Relaxed structures: PdPBr

Biaxial strain was applied to PdPBr in the (100) plane. Positive strain is tensile. Indices refer to the conventional cell of the ordered crystal (P212121). The atoms and the rest of the lattice relaxed, so that the only stress is the imposed one.

PdPBr (P212121), relaxed in PBE (Quantum ESPRESSO):
{"group": "P2_12_12_1", "cell": {"a": 5.774, "b": 6.728, "c": 6.749}, "sites": [["Br", "4a", 0.1151, 0.13, 0.3326], ["P", "4a", 0.1205, 0.6941, 0.634], ["Pd", "4a", 0.2061, 0.3935, 0.8365]]}

PdPBr (P212121), -0.5% biaxial strain in the (100) plane, relaxed in PBE (Quantum ESPRESSO):
{"group": "P2_12_12_1", "cell": {"a": 5.791, "b": 6.695, "c": 6.715}, "sites": [["Br", "4a", 0.1157, 0.1296, 0.3336], ["P", "4a", 0.1197, 0.6948, 0.6343], ["Pd", "4a", 0.2071, 0.3936, 0.8356]]}

PdPBr (P212121), -1% biaxial strain in the (100) plane, relaxed in PBE (Quantum ESPRESSO):
{"group": "P2_12_12_1", "cell": {"a": 5.809, "b": 6.661, "c": 6.681}, "sites": [["Br", "4a", 0.1162, 0.1291, 0.3345], ["P", "4a", 0.1191, 0.6955, 0.6345], ["Pd", "4a", 0.2079, 0.3935, 0.8345]]}

PdPBr (P212121), -1.5% biaxial strain in the (100) plane, relaxed in PBE (Quantum ESPRESSO):
{"group": "P2_12_12_1", "cell": {"a": 5.828, "b": 6.628, "c": 6.648}, "sites": [["Br", "4a", 0.1168, 0.1287, 0.3355], ["P", "4a", 0.1183, 0.6961, 0.6348], ["Pd", "4a", 0.2089, 0.3934, 0.8334]]}

PdPBr (P212121), -1.5% biaxial strain in the (100) plane, other dimensions held, relaxed in PBE (Quantum ESPRESSO):
{"group": "P2_12_12_1", "cell": {"a": 5.773, "b": 6.628, "c": 6.648}, "sites": [["Br", "4a", 0.1173, 0.1291, 0.3374], ["P", "4a", 0.1176, 0.6958, 0.6348], ["Pd", "4a", 0.2096, 0.3945, 0.8339]]}
